Trigonal Hf2CCd from first principles

Hf2CCd was derived from Hf2CSn (R3m) by replacing Sn by Cd.

The geometry is from r2SCAN (our DFT code, 500 eV cutoff) under symmetry constraints. Values from PBEsol (our DFT code) follow a separate relaxation.

Computing times, on virtual CPUs of a shared AMD EPYC server
Method | k-points | One run
r2SCAN (our DFT code) | 13×13×13 | 2 min on 1 CPU
PBEsol (our DFT code) | 13×13×13 | 84 s on 1 CPU
r2SCAN+rVV10 (VASP) | 13×13×13 | not given
HSE06 (our DFT code) | 11×11×11 | 89 s on 12 CPUs
One run is the wall time to compute the 4-atom cell from scratch, at fixed geometry with those k-points, plus any analysis of its bands, orbitals and charges, which differs between methods.

The formation energy's elemental references include diamond-cubic C. The plasma energy is the unscreened one, from the bands' slopes on the Fermi surface, which was sampled on a fine grid of its own, and not on the k-mesh. It is not the plasmon's energy, which is shifted by transitions between bands. Among metals that have been measured, Drude fits to optical data mostly come within 10% of such values for simple and noble metals. They are up to about 40% lower for transition metals and their compounds, and lower still for strongly correlated ones. The mean over directions is a root mean square, and can be far from the value in any one direction: here the values in the basal plane and along c differ by a factor of up to 2.1. Spin-orbit coupling can matter with Hf: in tests on metals with 5d elements, it lowered the plasma energy by 5% typically and 17% at most. The resistivity is only the part that phonons cause in a perfect, ordered crystal, by the Boltzmann equation with harmonic phonons and no thermal expansion. In tests, half of 74 compounds measured 1.1 to 2 times r2SCAN's value, or 1.2 to 2.1 times PBEsol's, in part from their defects. A quarter measured more, carbides often several times as much, and a few about a third less than was computed. Spin-orbit coupling is left out, and can matter with Hf: in tests with Ta, W, Re, Ir and Pt, leaving it out put the resistivity 4 to 36% low. The mean over directions is the inverse of the mean conductivity, and is near a polycrystal's value.

Property | r2SCAN | PBEsol
Formation energy (eV/atom) | −0.637 | −0.585
Volume per atom (Å³) | 17.59 | 17.14
Resistivity from phonons at 300 K (mean over directions), in μΩ cm | 28.6 | 34.2
Drude plasma energy (mean over directions), in eV | 4.07 | 3.79

It has no band gap in r2SCAN, and the states at the Fermi level are mainly Hf d. It has none in HSE06 either.

At 0 K, r2SCAN finds no imaginary vibration in a supercell of 500 atoms.

The crystal is trigonal (R3m). Its primitive cell in extended XYZ format, in Å:
4
Lattice="1.6381 2.8373 0 -1.6381 2.8373 0 0 -1.8915 7.5672" pbc="T T T"
C 0 1.892 1.251
Cd 0 1.892 5.059
Hf 0 0 0.046
Hf 0 3.783 2.517